Monoclinic W3NbSe2Te6 from first principles

W3NbSe2Te6 was built from W3MoSe2Te6 (Pm; itself made from WTe2 by substitution) by replacing Mo by Nb.

Method
VASP relaxed the cell in PBE+D3(BJ), with PBE PAW potentials (Se, Nb_sv, Te, W_sv), a 500 eV cutoff, Gaussian smearing of 0.1 eV. That geometry also served for SCAN (GPAW).

Computing times, on virtual CPUs of a shared server
Method | k-points | One run
PBE+D3(BJ) (VASP) | 5×9×3 | not given
SCAN (GPAW) | 5×9×3 | 5.2 min on 8 CPUs
One run is the wall time to compute the 12-atom cell from scratch, at fixed geometry with those k-points, plus any analysis of its bands, orbitals and charges, which differs between methods.

The density of states is a broadened average over interpolated bands, and can be 20% or more from the value at the Fermi level itself.

Structure
Monoclinic, Pm (No. 6), with a = 6.342 Å, b = 3.427 Å, c = 13.061 Å, β = 90.1°
Se 1a (0.890, 0, 0.6551), 1b (0.107, 1/2, 0.1532)
Nb 1b (0.998, 1/2, 0.5191)
Te 1b (0.752, 1/2, 0.8986), 1a (0.253, 0, 0.3935), 1b (0.733, 1/2, 0.3505), 1a (0.261, 0, 0.8508), 1a (0.610, 0, 0.1212), 1b (0.395, 1/2, 0.6238)
W 1a (0.005, 0, 0.0189), 1b (0.360, 1/2, 0.0026), 1a (0.636, 0, 0.5032)

Properties
Property | PBE+D3(BJ) | SCAN
Formation energy (eV/atom) | −0.272 | n/a
Volume per atom (Å³) | 23.66 | n/a
Density of states within 0.4 eV of E_F (states/eV per atom) | 0.33 | 0.29

It has no band gap in PBE+D3(BJ), and the states at the Fermi level are mainly W d and Te p. Local-orbital rev-vdW-DF2 in the program CP2K disagrees on the volume per atom, giving 25.60 Å³.